Relaxed structures from a DFT study of interstitial H in BP (F-43m)

They can include metastable forms, forms that only their symmetry keeps from distorting, and reference structures, such as a clean host or a free molecule. Many lattices were held, and may come from another functional.

A supercell with the defect (32 B, 1 H and 32 P atoms, charge -1), relaxed in r2SCAN:
65
Lattice="0 9.0641 0 -9.0641 0 0 0 0 9.0641" pbc="T T T"
H -6.798 0 -0.001
B -2.266 2.27 -0.001
B -4.527 4.532 -0.001
B -0.004 4.532 -0.001
B -2.266 6.794 -0.001
P -7.905 1.107 1.106
P -3.391 1.132 1.131
P -5.666 3.407 1.131
P -1.129 3.395 1.133
P -7.93 5.657 1.131
P -3.403 5.669 1.133
P -1.141 7.932 1.131
P -5.691 7.957 1.106
B -6.798 0 2.293
B -2.266 0 2.27
B -9.057 2.258 2.258
B -4.534 2.264 2.263
B -6.798 4.532 2.27
B -2.266 4.532 2.26
B -9.062 6.8 2.263
B -4.539 6.806 2.258
P -5.666 1.132 3.406
P -1.129 1.134 3.394
P -7.932 3.395 3.394
P -3.399 3.399 3.398
P -5.664 5.669 3.394
P -1.132 5.665 3.398
P -7.93 7.932 3.406
P -3.403 7.93 3.394
B -4.527 0 4.531
B -0.004 0 4.531
B -6.798 2.27 4.531
B -2.266 2.261 4.531
B -9.059 4.532 4.531
B -4.537 4.532 4.531
B -6.798 6.794 4.531
B -2.266 6.803 4.531
P -7.93 1.132 5.657
P -3.403 1.134 5.668
P -5.664 3.395 5.668
P -1.132 3.399 5.665
P -7.932 5.669 5.668
P -3.399 5.665 5.665
P -5.666 7.932 5.657
P -1.129 7.93 5.668
B -6.798 0 6.769
B -2.266 0 6.793
B -9.062 2.264 6.799
B -4.539 2.258 6.805
B -6.798 4.532 6.793
B -2.266 4.532 6.802
B -9.057 6.806 6.805
B -4.534 6.8 6.799
P -1.141 1.132 7.931
P -7.93 3.407 7.931
P -3.403 3.395 7.929
P -5.666 5.657 7.931
P -1.129 5.669 7.929
P -3.391 7.932 7.931
P -5.691 1.107 7.956
P -7.905 7.957 7.956
B -4.504 0 9.063
B -0.028 0 9.063
B -6.798 2.294 9.063
B -6.798 6.77 9.063

A supercell with the defect (108 B, 1 H and 108 P atoms, charge -1), relaxed in r2SCAN:
217
Lattice="0 13.5962 0 -13.5962 0 0 0 0 13.5962" pbc="T T T"
H -11.33 0 0
B -9.036 0 0
B -4.532 0 0
B -0.027 0 0
B -11.33 2.294 0
B -6.797 2.269 0
B -2.267 2.269 -0.001
B -9.061 4.533 0
B -4.532 4.534 0
B -0.003 4.533 -0.001
B -11.33 6.798 0
B -6.796 6.798 0
B -2.268 6.798 0
B -9.061 9.063 -0.001
B -4.532 9.063 0
B -0.003 9.063 0
B -11.33 11.303 0
B -6.797 11.327 -0.001
B -2.267 11.327 0
P -12.438 1.107 1.108
P -7.924 1.132 1.133
P -3.398 1.133 1.133
P -10.198 3.406 1.133
P -5.665 3.4 1.132
P -1.129 3.394 1.136
P -12.464 5.664 1.133
P -7.93 5.665 1.132
P -3.399 5.665 1.133
P -10.197 7.932 1.133
P -5.665 7.931 1.133
P -1.134 7.93 1.132
P -12.463 10.19 1.133
P -7.936 10.201 1.136
P -3.4 10.196 1.132
P -10.223 12.488 1.108
P -5.666 12.463 1.133
P -1.14 12.464 1.133
B -11.33 0 2.293
B -6.797 0.001 2.269
B -2.267 0 2.269
B -13.589 2.259 2.259
B -9.065 2.265 2.264
B -4.532 2.266 2.266
B -11.329 4.533 2.269
B -6.798 4.532 2.265
B -2.265 4.531 2.263
B -9.064 6.798 2.266
B -4.532 6.798 2.265
B 0 6.798 2.266
B -11.331 9.063 2.269
B -6.799 9.066 2.263
B -2.266 9.064 2.265
B -13.594 11.332 2.264
B -9.071 11.338 2.259
B -4.532 11.33 2.266
P -10.198 1.132 3.406
P -5.665 1.132 3.4
P -1.129 1.135 3.395
P -12.466 3.394 3.395
P -7.933 3.397 3.398
P -3.398 3.398 3.398
P -10.199 5.665 3.4
P -5.665 5.665 3.399
P -1.132 5.663 3.398
P -12.462 7.93 3.4
P -7.932 7.932 3.398
P -3.399 7.931 3.399
P -10.195 10.201 3.395
P -5.667 10.198 3.398
P -1.132 10.198 3.398
P -12.463 12.464 3.406
P -7.936 12.46 3.395
P -3.4 12.464 3.4
B -9.061 0.001 4.533
B -4.532 0 4.534
B -0.003 0 4.533
B -11.329 2.269 4.533
B -6.798 2.266 4.532
B -2.265 2.263 4.531
B -13.593 4.531 4.531
B -9.064 4.532 4.532
B -4.531 4.532 4.531
B -11.33 6.798 4.534
B -6.799 6.799 4.531
B -2.265 6.798 4.531
B -9.067 9.066 4.531
B -4.532 9.065 4.531
B 0.001 9.064 4.532
B -11.331 11.327 4.533
B -6.799 11.333 4.531
B -2.266 11.331 4.532
P -12.464 1.133 5.664
P -7.93 1.132 5.666
P -3.399 1.133 5.665
P -10.199 3.4 5.666
P -5.665 3.398 5.665
P -1.132 3.398 5.664
P -12.463 5.665 5.665
P -7.932 5.665 5.665
P -3.399 5.664 5.665
P -10.197 7.931 5.665
P -5.666 7.931 5.665
P -1.133 7.931 5.665
P -12.462 10.196 5.666
P -7.932 10.198 5.664
P -3.399 10.197 5.665
P -10.197 12.463 5.664
P -5.665 12.463 5.665
P -1.134 12.464 5.666
B -11.33 0 6.798
B -6.796 0 6.798
B -2.268 0 6.798
B -9.064 2.266 6.798
B -4.532 2.265 6.798
B 0 2.266 6.798
B -11.33 4.534 6.798
B -6.799 4.532 6.798
B -2.265 4.532 6.797
B -9.065 6.798 6.798
B -4.532 6.798 6.798
B 0.001 6.798 6.798
B -11.33 9.063 6.798
B -6.799 9.065 6.797
B -2.265 9.065 6.798
B -9.064 11.33 6.798
B -4.532 11.331 6.798
B 0 11.33 6.798
P -10.197 1.133 7.932
P -5.665 1.133 7.931
P -1.134 1.132 7.931
P -12.462 3.4 7.931
P -7.932 3.398 7.933
P -3.399 3.398 7.931
P -10.197 5.665 7.931
P -5.666 5.664 7.932
P -1.133 5.665 7.931
P -12.463 7.931 7.931
P -7.932 7.931 7.931
P -3.399 7.931 7.932
P -10.199 10.196 7.931
P -5.665 10.197 7.931
P -1.132 10.198 7.933
P -12.464 12.463 7.932
P -7.93 12.464 7.931
P -3.399 12.463 7.931
B -9.061 0 9.063
B -4.532 0 9.062
B -0.003 0.001 9.063
B -11.331 2.269 9.063
B -6.799 2.263 9.065
B -2.266 2.266 9.064
B -9.067 4.531 9.065
B -4.532 4.532 9.065
B 0.001 4.532 9.064
B -11.33 6.798 9.062
B -6.799 6.798 9.065
B -2.265 6.799 9.065
B -13.593 9.066 9.065
B -9.064 9.064 9.064
B -4.531 9.065 9.065
B -11.329 11.327 9.063
B -6.798 11.331 9.064
B -2.265 11.333 9.065
P -12.463 1.132 10.19
P -7.936 1.135 10.202
P -3.4 1.132 10.196
P -10.195 3.394 10.202
P -5.667 3.398 10.198
P -1.132 3.397 10.199
P -12.462 5.665 10.196
P -7.932 5.663 10.198
P -3.399 5.665 10.198
P -10.199 7.93 10.196
P -5.665 7.931 10.198
P -1.132 7.932 10.198
P -12.466 10.201 10.202
P -7.933 10.198 10.199
P -3.398 10.198 10.198
P -10.198 12.464 10.19
P -5.665 12.464 10.196
P -1.129 12.46 10.202
B -11.33 0 11.302
B -6.797 0 11.327
B -2.267 0.001 11.327
B -13.594 2.265 11.331
B -9.071 2.259 11.337
B -4.532 2.266 11.33
B -11.331 4.533 11.327
B -6.799 4.531 11.333
B -2.266 4.532 11.33
B -9.064 6.798 11.33
B -4.532 6.798 11.331
B 0 6.798 11.33
B -11.329 9.063 11.327
B -6.798 9.064 11.33
B -2.265 9.066 11.333
B -13.589 11.338 11.337
B -9.065 11.332 11.331
B -4.532 11.33 11.33
P -10.223 1.107 12.489
P -5.666 1.133 12.463
P -1.14 1.132 12.464
P -12.463 3.406 12.464
P -7.936 3.394 12.461
P -3.4 3.4 12.465
P -10.197 5.664 12.463
P -5.665 5.665 12.463
P -1.134 5.665 12.465
P -12.464 7.932 12.463
P -7.93 7.93 12.465
P -3.399 7.931 12.463
P -10.198 10.19 12.464
P -5.665 10.196 12.465
P -1.129 10.201 12.461
P -12.438 12.488 12.489
P -7.924 12.464 12.464
P -3.398 12.463 12.463

A supercell with the defect (32 B, 1 H and 32 P atoms, charge -1), relaxed in HSE06 with r2SCAN's correction to the forces for the k-mesh:
65
Lattice="0 9.0329 0 -9.0329 0 0 0 0 9.0329" pbc="T T T"
H -6.774 0.001 0
P -7.879 1.102 1.105
P -3.381 1.127 1.13
P -5.648 3.394 1.13
P -1.127 3.382 1.132
P -7.905 5.637 1.13
P -3.393 5.648 1.132
P -5.673 7.928 1.105
P -1.138 7.903 1.13
B -9.024 2.252 2.249
B -4.523 6.784 2.249
B -6.773 0.001 2.284
B -2.257 0.001 2.262
B -4.517 2.258 2.255
B -6.774 4.518 2.262
B -2.257 4.518 2.253
B -9.03 6.778 2.255
P -5.647 1.127 3.396
P -1.127 1.129 3.385
P -7.906 3.382 3.385
P -3.389 3.386 3.389
P -5.646 5.648 3.385
P -1.13 5.645 3.388
P -7.905 7.903 3.396
P -3.393 7.901 3.385
B -4.511 0.001 4.515
B -0.003 0.001 4.515
B -6.773 2.264 4.515
B -2.257 2.255 4.515
B -9.027 4.518 4.515
B -4.52 4.518 4.515
B -6.774 6.771 4.515
B -2.257 6.78 4.515
P -7.905 1.127 5.639
P -1.13 3.386 5.647
P -3.389 5.645 5.647
P -5.648 7.903 5.639
P -3.393 1.129 5.651
P -5.646 3.382 5.651
P -7.906 5.648 5.651
P -1.127 7.901 5.651
B -6.774 0.001 6.746
B -2.257 0.001 6.769
B -9.03 2.258 6.775
B -4.524 2.251 6.782
B -6.773 4.518 6.769
B -2.257 4.518 6.778
B -9.024 6.784 6.781
B -4.517 6.778 6.775
P -5.673 1.101 7.932
P -1.138 1.127 7.906
P -7.905 3.394 7.906
P -3.393 3.382 7.904
P -5.647 5.637 7.906
P -1.127 5.648 7.904
P -7.879 7.929 7.931
P -3.381 7.903 7.906
B -4.488 0.001 9.032
B -0.026 0.001 9.032
B -6.774 2.287 9.032
B -2.257 2.264 9.032
B -4.511 4.518 9.032
B -0.003 4.518 9.032
B -6.773 6.749 9.032
B -2.257 6.771 9.032

A supercell with the defect (32 B, 1 H and 32 P atoms, charge -1), relaxed in PBEsol with r2SCAN's correction to the forces for the k-mesh:
65
Lattice="0 9.0421 0 -9.0421 0 0 0 0 9.0421" pbc="T T T"
B -4.492 0.001 0
B -6.781 2.29 0
P -7.89 1.107 1.109
P -3.384 1.128 1.132
P -5.653 3.397 1.132
P -1.128 3.386 1.133
P -7.913 5.643 1.131
P -3.395 5.653 1.133
P -5.675 7.934 1.109
P -1.139 7.911 1.131
B -6.78 0.002 2.285
B -2.259 0.001 2.264
B -9.035 2.256 2.253
B -4.521 2.261 2.258
B -6.78 4.523 2.264
B -2.26 4.522 2.255
B -9.039 6.784 2.258
B -4.525 6.789 2.253
P -5.653 1.129 3.4
P -1.129 1.13 3.389
P -7.915 3.386 3.389
P -3.393 3.389 3.392
P -5.652 5.653 3.389
P -1.132 5.65 3.392
P -7.913 7.911 3.4
P -3.395 7.909 3.389
B -4.515 0.001 4.52
B -0.003 0.001 4.52
B -6.78 2.267 4.52
B -2.26 2.257 4.52
B -9.036 4.522 4.52
B -4.524 4.522 4.52
B -6.78 6.779 4.52
B -2.26 6.787 4.52
P -7.913 1.128 5.645
P -5.653 7.911 5.645
P -3.396 1.13 5.657
P -5.652 3.386 5.657
P -1.132 3.389 5.653
P -7.915 5.653 5.656
P -3.393 5.65 5.653
P -1.128 7.909 5.656
B -6.781 0 6.752
B -2.259 0.001 6.776
B -9.04 2.261 6.782
B -4.527 2.255 6.787
B -6.78 4.523 6.776
B -2.26 4.522 6.785
B -9.035 6.789 6.786
B -4.521 6.784 6.782
P -5.678 1.103 7.939
P -1.139 1.129 7.914
P -7.913 3.398 7.914
P -3.396 3.386 7.912
P -5.653 5.642 7.914
P -1.129 5.653 7.912
P -7.89 7.934 7.936
P -3.384 7.911 7.914
H -6.779 0.002 9.04
B -0.024 0.002 9.04
B -2.259 2.267 9.041
B -4.515 4.523 9.041
B -0.003 4.523 9.041
B -6.78 6.758 9.04
B -2.259 6.779 9.041
